Monoclinic Fe5CoNi4 from first principles

The starting structure is that of NiFe (P4/mmm), with 1/5 of the Ni replaced by Co in one ordered arrangement.

Structure relaxed by PBE in the program VASP. Relaxed separately: the machine-learned potential PET-OMat-S.

Computing times, on virtual CPUs of a shared server
Method | k-points | One run
PBE (VASP) | 11×11×4 | 4.3 min on 8 CPUs
PET-OMat-S | n/a | under 1 s on 1 CPU
One run is the wall time to compute the 10-atom cell from scratch, at fixed geometry with those k-points, plus any analysis of its bands, orbitals and charges, which differs between methods.

The density of states is a broadened average over interpolated bands, and can be 20% or more from the value at the Fermi level itself. The spins were started parallel, and another order may lie lower. The k-mesh alone can make changes of about 3% in the density of states, so its trend here is hardly resolved.

data_Fe5CoNi4
_symmetry_space_group_name_H-M 'C2/m'
_symmetry_Int_Tables_number 12
_cell_length_a 7.915
_cell_length_b 3.58
_cell_length_c 7.976
_cell_angle_alpha 90
_cell_angle_beta 90.63
_cell_angle_gamma 90
loop_
_atom_site_label
_atom_site_fract_x
_atom_site_fract_y
_atom_site_fract_z
Fe1 0.0983 0 0.2992
Fe2 0.6987 0 0.0995
Fe3 0 0.5 0.5
Co1 0 0 0
Ni1 0.3976 0 0.2028
Ni2 0.2015 0 0.5993

Property | PBE | PET-OMat-S
Formation energy (eV/atom) | −0.043 | −0.039
Spin moment per atom (μB) | 1.70 | n/a
Volume per atom (Å³) | 11.30 | 11.22
Bulk modulus (GPa) | n/a | 162
Density of states at E_F (states/eV per atom) | 0.78 | n/a

It has no band gap in PBE, and the states at the Fermi level are mainly Fe d and Ni d.

At 0 K, PET-OMat-S finds no imaginary vibration in a supercell of 40 atoms.